Relaxed structures: ScInGa2O6

Biaxial strain was applied to ScInGa2O6 in the (0001) plane. Positive strain is tensile. The atoms and the rest of the lattice relaxed, so that the only stress is the imposed one.

ScInGa2O6 (R3), +1% biaxial strain in the (0001) plane, relaxed in PBE (VASP):
{"group": "R3", "cell": {"a": 5.332, "c": 13.901}, "sites": [["Ga", "3a", 0, 0, 0.145], ["Ga", "3a", 0, 0, 0.6427], ["In", "3a", 0, 0, 0.362], ["O", "9b", 0.0173, 0.642, 0.9141], ["O", "9b", 0.0227, 0.3885, 0.4163], ["Sc", "3a", 0, 0, 0.8591]]}

ScInGa2O6 (R3), +2% biaxial strain in the (0001) plane, relaxed in PBE (VASP):
{"group": "R3", "cell": {"a": 5.385, "c": 13.792}, "sites": [["Ga", "3a", 0, 0, 0.1444], ["Ga", "3a", 0, 0, 0.6418], ["In", "3a", 0, 0, 0.3626], ["O", "9b", 0.0173, 0.6422, 0.9142], ["O", "9b", 0.0229, 0.3881, 0.4164], ["Sc", "3a", 0, 0, 0.8595]]}

ScInGa2O6 (R3), +3% biaxial strain in the (0001) plane, relaxed in PBE (VASP):
{"group": "R3", "cell": {"a": 5.438, "c": 13.688}, "sites": [["Ga", "3a", 0, 0, 0.1438], ["Ga", "3a", 0, 0, 0.641], ["In", "3a", 0, 0, 0.363], ["O", "9b", 0.0172, 0.6423, 0.9142], ["O", "9b", 0.0231, 0.3877, 0.4166], ["Sc", "3a", 0, 0, 0.8599]]}

ScInGa2O6 (R3), +3% biaxial strain in the (0001) plane, other dimensions held, relaxed in PBE (VASP):
{"group": "R3", "cell": {"a": 5.438, "c": 14.015}, "sites": [["Ga", "3a", 0, 0, 0.1432], ["Ga", "3a", 0, 0, 0.6404], ["In", "3a", 0, 0, 0.3607], ["O", "9b", 0.0168, 0.6437, 0.9152], ["O", "9b", 0.0226, 0.386, 0.4175], ["Sc", "3a", 0, 0, 0.8576]]}
